NbRuCu (P63/mmc)

This crystal was modelled from NbRuIr (P63/mmc) by replacing Ir by Cu.

We optimised the atoms and lattice with plane-wave PBEsol, keeping the symmetry. For comparison we relaxed it with the hybrid HSE06.

Computing times, on virtual CPUs of a shared AMD EPYC server
Method | k-points | One run
PBEsol | 9×9×6 | 26 s on 1 CPU
r2SCAN | 9×9×6 | 34 s on 1 CPU
HSE06 | 7×7×5 | 64 s on 2 CPUs
HISS+SOC | 7×7×5 | 2.4 min on 8 CPUs
One run is the wall time to compute the 6-atom cell from scratch, at fixed geometry with those k-points, plus any analysis of its bands, orbitals and charges, which differs between methods.

A machine-learned potential finds that this structure, once disturbed, distorts and gains at least 103 meV per atom. The plasma energy is the unscreened one, from the bands' slopes on the Fermi surface, which was sampled on a fine grid of its own, and not on the k-mesh. It is not the plasmon's energy, which is shifted by transitions between bands. Among metals that have been measured, Drude fits to optical data mostly come within 10% of such values for simple and noble metals. They are up to about 40% lower for transition metals and their compounds, and lower still for strongly correlated ones. The mean over directions is a root mean square. The product ρλ of resistivity and mean free path follows from the Fermi surface alone, which was sampled on a fine grid of its own, and not on the k-mesh. It assumes one mean free path λ for all electrons, and gives neither ρ nor λ by itself. The smaller it is, the less resistivity a thin film's or wire's surfaces add. As a guide to real films it is rough: among metals that have been measured, fits to resistivity against thickness match it for some, and are larger for most, at times tenfold. The mean over directions is a harmonic one. HSE06 tends to make a metal's bands too wide and its moments too large, so a GGA is often nearer to measurement.

The crystal is hexagonal, P63/mmc (No. 194), with a = 4.266 Å, c = 5.346 Å. Its sites are Nb 2c (1/3, 2/3, 1/4); Ru 2a (0, 0, 0); Cu 2d (2/3, 1/3, 1/4).

At 0 K, PBEsol finds no imaginary vibration at the zone centre, though the machine-learned potential MACE-MPA-0 finds it unstable, with imaginary vibration in a supercell of 48 atoms (down to 34i cm⁻¹). In PBEsol it is unstable against its elements.

Property | Method and value
Formation energy (eV/atom) | PBEsol gives 0.021, HSE06 gives 0.004
Volume per atom (Å³) | PBEsol gives 14.04, HSE06 gives 14.15
Drude plasma energy (mean over directions), in eV | PBEsol gives 3.53
Resistivity times mean free path, ρλ (mean over directions), in 10⁻¹⁶ Ω m² | PBEsol gives 13.8

It has no band gap in PBEsol, and the states at the Fermi level are mainly Nb d and Ru d. It has none in HSE06 or HISS+SOC either.